Crystal record: La3In3Se2S4 (P1)

La3In3Se2S4 was derived from YInSe2 (R3m) by replacing 66.7% of the Se by S in an ordered pattern, then replacing Y by La.

Structure relaxed by PBEsol in our DFT code. Also run on that structure: G0W0@r2SCAN (VASP). Relaxed separately: the machine-learned potential PET-OMAD-S.

Computing times, on virtual CPUs of a shared AMD EPYC server
Method | k-points | One run
PBEsol (our DFT code) | 4×4×3 | 1.8 min on 1 CPU
PBE0 (VASP) | 2×2×2 | not given
HSE06 (VASP) | 2×2×2 | not given
G0W0@r2SCAN (VASP) | 3×3×2 | not given
evGW0@r2SCAN (VASP) | 2×2×2 | not given
PET-OMAD-S | n/a | under 1 s on 1 CPU
One run is the wall time to compute the 12-atom cell from scratch, at fixed geometry with those k-points, plus any analysis of its bands, orbitals and charges, which differs between methods.

The G0W0@r2SCAN gap is rough, as its basis and k-mesh aren't fully converged. The formation energy's elemental references include the S8 molecule.

Property | PBEsol | G0W0@r2SCAN | PET-OMAD-S
Band gap (eV) | 1.01 | 1.80 | n/a
Formation energy (eV/atom) | −1.357 | n/a | −1.306
Volume per atom (Å³) | 28.38 | n/a | 27.55
Bulk modulus (GPa) | 24 | n/a | 28

In PBEsol the gap is indirect; the valence edge is mainly S p, In s and Se p; the conduction edge is mainly In p and La d. The self-consistent evGW0@r2SCAN in the program VASP gives a band gap of 1.75 eV. r2SCAN in the program VASP has no result, as its relaxation didn't settle in 14 steps. The hybrid HSE06 in our DFT code has no result, as its relaxation didn't settle in 14 steps.

At 0 K, PBEsol finds no imaginary vibration at the zone centre.

The crystal is triclinic (P1). Its primitive cell in POSCAR format:
La3In3Se2S4
1.0
-6.3236 -3.6017 0.0536
6.4188 -3.7667 -0.0551
2.045 1.2018 7.2371
S Se La In
4 2 3 3
Direct
0.2395 0.2987 0.8111
0.6281 0.0026 0.7957
0.7173 0.6329 0.2142
0.0796 0.3721 0.2031
0.9201 0.6922 0.7835
0.42 0.9896 0.2321
0.0016 0.0027 0.0512
0.326 0.6621 0.9621
0.6538 0.3261 0.975
0.8657 0.0186 0.5268
0.1499 0.6514 0.4623
0.4938 0.3509 0.4691